Relaxed structures: BaPbSn2O6

Biaxial strain was applied to BaPbSn2O6 in the (001) plane. Positive strain is tensile. Indices refer to the conventional cell of the ordered crystal (Amm2). The atoms and the rest of the lattice relaxed, so that the only stress is the imposed one.

BaPbSn2O6 (Amm2), -1.6% biaxial strain in the (001) plane, relaxed in PBE (Quantum ESPRESSO):
{"group": "Amm2", "cell": {"a": 8.18, "b": 5.785, "c": 5.981}, "sites": [["Ba", "2a", 0, 0, 0.0205], ["O", "2a", 0, 0, 0.5216], ["O", "2b", 0.5, 0, 0.5521], ["O", "8f", 0.2512, 0.2415, 0.7808], ["Pb", "2b", 0.5, 0, 0.9625], ["Sn", "4c", 0.2515, 0, 0.5171]]}

BaPbSn2O6 (Amm2), -0.8% biaxial strain in the (001) plane, relaxed in PBE (Quantum ESPRESSO):
{"group": "Amm2", "cell": {"a": 8.247, "b": 5.832, "c": 5.949}, "sites": [["Ba", "2a", 0, 0, 0.0199], ["O", "2a", 0, 0, 0.5207], ["O", "2b", 0.5, 0, 0.5515], ["O", "8f", 0.2512, 0.2408, 0.7815], ["Pb", "2b", 0.5, 0, 0.9622], ["Sn", "4c", 0.2515, 0, 0.5169]]}

BaPbSn2O6 (Amm2), +0.8% biaxial strain in the (001) plane, relaxed in PBE (Quantum ESPRESSO):
{"group": "Amm2", "cell": {"a": 8.38, "b": 5.926, "c": 5.889}, "sites": [["Ba", "2a", 0, 0, 0.0184], ["O", "2a", 0, 0, 0.5191], ["O", "2b", 0.5, 0, 0.5502], ["O", "8f", 0.251, 0.239, 0.7831], ["Pb", "2b", 0.5, 0, 0.9611], ["Sn", "4c", 0.2514, 0, 0.5163]]}

BaPbSn2O6 (Amm2), +1.6% biaxial strain in the (001) plane, relaxed in PBE (Quantum ESPRESSO):
{"group": "Amm2", "cell": {"a": 8.446, "b": 5.973, "c": 5.86}, "sites": [["Ba", "2a", 0, 0, 0.0176], ["O", "2a", 0, 0, 0.5182], ["O", "2b", 0.5, 0, 0.5496], ["O", "8f", 0.251, 0.238, 0.7841], ["Pb", "2b", 0.5, 0, 0.9603], ["Sn", "4c", 0.2513, 0, 0.516]]}

BaPbSn2O6 (Amm2), +1.6% biaxial strain in the (001) plane, other dimensions held, relaxed in PBE (Quantum ESPRESSO):
{"group": "Amm2", "cell": {"a": 8.446, "b": 5.973, "c": 5.92}, "sites": [["Ba", "2a", 0, 0, 0.0175], ["O", "2a", 0, 0, 0.5189], ["O", "2b", 0.5, 0, 0.5508], ["O", "8f", 0.2508, 0.238, 0.7845], ["Pb", "2b", 0.5, 0, 0.9565], ["Sn", "4c", 0.2512, 0, 0.5161]]}
